Relaxed structures: CuI2Br

Films of CuI2Br were cut with (001), (010) or (110) faces. Each has the bulk's composition, and bare surfaces. Indices refer to the conventional cell of the ordered crystal (P21/m). The in-plane lattice was held at the bulk's, and all atoms relaxed.

CuI2Br (P21/m), relaxed in PBEsol:
{"group": "P2_1/m", "cell": {"a": 4.038, "b": 11.945, "c": 5.282, "beta": 103.72}, "sites": [["Br", "2e", 0.4958, 0.75, 0.3697], ["Cu", "2e", 0.0825, 0.25, 0.8982], ["I", "4f", 0.1675, 0.0787, 0.1861]]}

CuI2Br (P21/m), relaxed in r2SCAN+D3(BJ)-ATM:
{"group": "P2_1/m", "cell": {"a": 4.081, "b": 12.032, "c": 5.291, "beta": 102.54}, "sites": [["Br", "2e", 0.4817, 0.75, 0.3688], ["Cu", "2e", 0.088, 0.25, 0.8997], ["I", "4f", 0.1638, 0.0775, 0.1843]]}

The (001) surface of CuI2Br (P21/m), 10.3 Å film, relaxed in r2SCAN:
16
Lattice="4.1206 0 0 0 12.1365 0 0 0 21.9243" pbc="T T F"
Br 1.211 3.034 6.433
I 2.353 7.003 7.5
I 2.353 11.202 7.5
Cu 3.244 3.034 7.706
Cu 2.379 9.102 8.885
I 3.276 1.011 9.325
I 3.276 5.057 9.325
Br 0.266 9.102 10.325
Br 0.015 3.034 11.599
I 1.125 7.079 12.599
I 1.125 11.125 12.599
Cu 2.022 3.034 13.039
Cu 1.158 9.102 14.218
I 2.048 0.935 14.424
I 2.048 5.134 14.424
Br 3.19 9.102 15.491

The (001) surface of CuI2Br (P21/m), 10.3 Å film, relaxed in PBEsol:
16
Lattice="4.0376 0 0 0 11.9426 0 0 0 21.9243" pbc="T T F"
Br 1.239 2.986 6.495
I 2.268 6.87 7.565
I 2.268 11.044 7.565
Cu 3.236 2.986 7.768
Cu 2.27 8.957 8.918
I 3.256 1.003 9.399
I 3.256 4.968 9.399
Br 0.212 8.957 10.354
Br 0.063 2.986 11.57
I 1.056 6.974 12.526
I 1.056 10.94 12.526
Cu 2.043 2.986 13.006
Cu 1.076 8.957 14.156
I 2.044 0.899 14.359
I 2.044 5.073 14.359
Br 3.073 8.957 15.43

The (001) surface of CuI2Br (P21/m), 10.3 Å film, relaxed in r2SCAN+D3(BJ)-ATM:
16
Lattice="4.0803 0 0 0 12.0405 0 0 0 21.9243" pbc="T T F"
Br 1.203 3.01 6.46
I 2.305 6.93 7.508
I 2.305 11.131 7.508
Cu 3.218 3.01 7.75
Cu 2.309 9.03 8.882
I 3.244 0.993 9.365
I 3.244 5.027 9.365
Br 0.224 9.03 10.33
Br 0.054 3.01 11.594
I 1.114 7.013 12.56
I 1.114 11.048 12.56
Cu 2.049 3.01 13.042
Cu 1.14 9.03 14.175
I 2.053 0.91 14.416
I 2.053 5.111 14.416
Br 3.155 9.03 15.464

The (010) surface of CuI2Br (P21/m), 11.9 Å film, relaxed in r2SCAN:
8
Lattice="5.3888 0.018 0 -0.9653 4.006 0 0 0 23.0663" pbc="T T F"
I 0.381 0.204 6.192
Cu 4.706 0.098 8.393
Br 3.057 1.808 8.783
I 0.908 0.506 10.576
I 3.515 3.518 12.49
Br 1.366 2.216 14.284
Cu -0.282 3.926 14.673
I 4.042 3.82 16.874

The (010) surface of CuI2Br (P21/m), 11.9 Å film, relaxed in PBEsol:
8
Lattice="5.2814 0.0015 0 -0.958 3.9223 0 0 0 23.0663" pbc="T T F"
I 0.402 0.15 6.26
Cu 4.705 0.047 8.49
Br 3.024 1.707 8.813
I 0.951 0.488 10.59
I 3.372 3.435 12.477
Br 1.3 2.216 14.253
Cu -0.382 3.877 14.576
I 3.921 3.774 16.807

The (010) surface of CuI2Br (P21/m), 11.9 Å film, relaxed in r2SCAN+D3(BJ)-ATM:
8
Lattice="5.2874 0.0512 0 -0.9224 3.9751 0 0 0 23.0663" pbc="T T F"
I 0.463 0.228 6.225
Cu 4.645 0.191 8.407
Br 2.993 1.893 8.792
I 0.905 0.553 10.603
I 3.46 3.473 12.464
Br 1.372 2.134 14.274
Cu -0.28 3.835 14.659
I 3.902 3.798 16.841

The (110) surface of CuI2Br (P21/m), 11.2 Å film, relaxed in r2SCAN:
24
Lattice="5.3888 0.0056 0 -0.9653 12.7805 0 0 0 22.3492" pbc="T T F"
I -0.61 11.475 5.572
I 4.285 8.409 6.257
Br 1.163 2.941 6.693
I 3.422 5.655 6.69
Cu 3.208 10.544 7.182
Cu 4.858 3.996 7.996
I 3.239 1.897 8.368
Br 1.55 10.502 8.742
I 5.16 0.576 10.038
Br 0.377 4.789 10.075
Cu 2.845 11.253 10.62
I 2.598 7.181 10.807
I 4.282 9.34 11.543
Cu 4.035 5.268 11.73
I 2.685 3.164 12.311
Br 1.114 11.726 12.274
Br -0.058 6.013 13.607
I 4.607 1.844 13.981
Cu 2.022 12.524 14.354
Cu 3.672 5.977 15.168
Br 1.294 0.793 15.657
I 3.459 10.865 15.659
I 2.595 8.112 16.092
I 2.102 5.04 16.777

The (110) surface of CuI2Br (P21/m), 11.2 Å film, relaxed in PBEsol:
24
Lattice="5.2814 0.0005 0 -0.958 12.5702 0 0 0 22.3492" pbc="T T F"
I -0.537 11.275 5.611
I 4.228 8.261 6.298
Br 1.192 2.92 6.763
I 3.317 5.56 6.79
Cu 3.16 10.381 7.215
Cu 4.779 3.939 8.055
I 3.233 1.873 8.445
Br 1.503 10.371 8.749
I 5.129 0.563 10.125
Br 0.391 4.747 10.118
Cu 2.804 11.056 10.611
I 2.499 7.054 10.807
I 4.229 9.187 11.542
Cu 3.924 5.185 11.738
I 2.557 3.107 12.224
Br 1.055 11.494 12.231
Br -0.057 5.87 13.601
I 4.453 1.798 13.905
Cu 1.948 12.302 14.294
Cu 3.568 5.86 15.134
Br 1.212 0.75 15.586
I 3.411 10.681 15.559
I 2.5 7.98 16.051
I 1.983 4.965 16.738

The (110) surface of CuI2Br (P21/m), 11.2 Å film, relaxed in r2SCAN+D3(BJ)-ATM:
24
Lattice="5.2873 0.016 0 -0.9225 12.6797 0 0 0 22.3492" pbc="T T F"
I -0.575 11.461 5.715
I 4.165 8.39 6.351
Br 1.113 2.882 6.612
I 3.255 5.652 6.75
Cu 3.125 10.536 7.303
Cu 4.737 3.953 7.943
I 3.152 1.846 8.353
Br 1.467 10.409 8.856
Br 0.425 4.712 9.996
I 5.055 0.6 10.082
Cu 2.783 11.193 10.697
I 2.569 7.133 10.751
I 4.213 9.273 11.598
Cu 3.999 5.213 11.652
I 2.65 3.126 12.267
Br 1.07 11.678 12.353
Br 0.028 5.981 13.494
I 4.553 1.881 13.996
Cu 2.045 12.453 14.407
Cu 3.657 5.87 15.046
I 3.528 10.754 15.599
Br 1.305 0.829 15.738
I 2.618 8.016 15.998
I 2.07 4.929 16.634
